Li2H4CO (Pm)

This crystal was derived from Na2H4CO (Pm; itself made from KH2N by substitution) by replacing Na by Li.

r2SCAN: meta-GGA DFT (VASP), gave the structure
HSE06@PBE: hybrid DFT (GPAW), at the r2SCAN geometry
PBEsol: plane-wave DFT (VASP), relaxed for itself

Computing times, on virtual CPUs of a shared Intel Xeon server
Method | k-points | One run
r2SCAN (VASP) | 6×7×6 | not given
PBEsol (VASP) | 6×7×6 | not given
mBJ (VASP) | 6×7×6 | not given
HSE06@PBE (GPAW) | 3×4×3 | 31 s on 1 CPU
One run is the wall time to compute the 8-atom cell from scratch, at fixed geometry with those k-points, plus any analysis of its bands, orbitals and charges, which differs between methods.

A machine-learned potential finds that this structure, once disturbed, distorts and gains at least 279 meV per atom. The formation energy's elemental references include diamond-cubic C.

data_Li2H4CO
_symmetry_space_group_name_H-M 'Pm'
_symmetry_Int_Tables_number 6
_cell_length_a 4.105
_cell_length_b 3.399
_cell_length_c 4.106
_cell_angle_alpha 90
_cell_angle_beta 101.62
_cell_angle_gamma 90
loop_
_atom_site_label
_atom_site_fract_x
_atom_site_fract_y
_atom_site_fract_z
H1 0.1623 0.2502 0.7441
H2 0.873 0.2573 0.3243
C1 0.1556 0 0.5716
O1 0.7546 0.5 0.1672
Li1 0.3263 0.5 0.3003
Li2 0.693 0 0.824

At 0 K, the machine-learned potential MACE-MPA-0 finds it unstable, with imaginary vibration at the zone centre (down to 388i cm⁻¹).

Property | r2SCAN | HSE06@PBE | PBEsol
Band gap (eV) | 3.62 | 4.11 | 3.18
Formation energy (eV/atom) | −0.474 | n/a | −0.473
Volume per atom (Å³) | 7.01 | n/a | 6.94
Harmonic-mean electron mass (m_e) | 0.549 | n/a | 0.560
Harmonic-mean hole mass (m_e) | 1.81 | n/a | 1.87

In r2SCAN the gap is indirect; the valence edge is mainly C p; the conduction edge is mainly C s and O s. The machine-learned potential MACE-MPA-0 disagrees on the volume per atom, giving 7.62 Å³.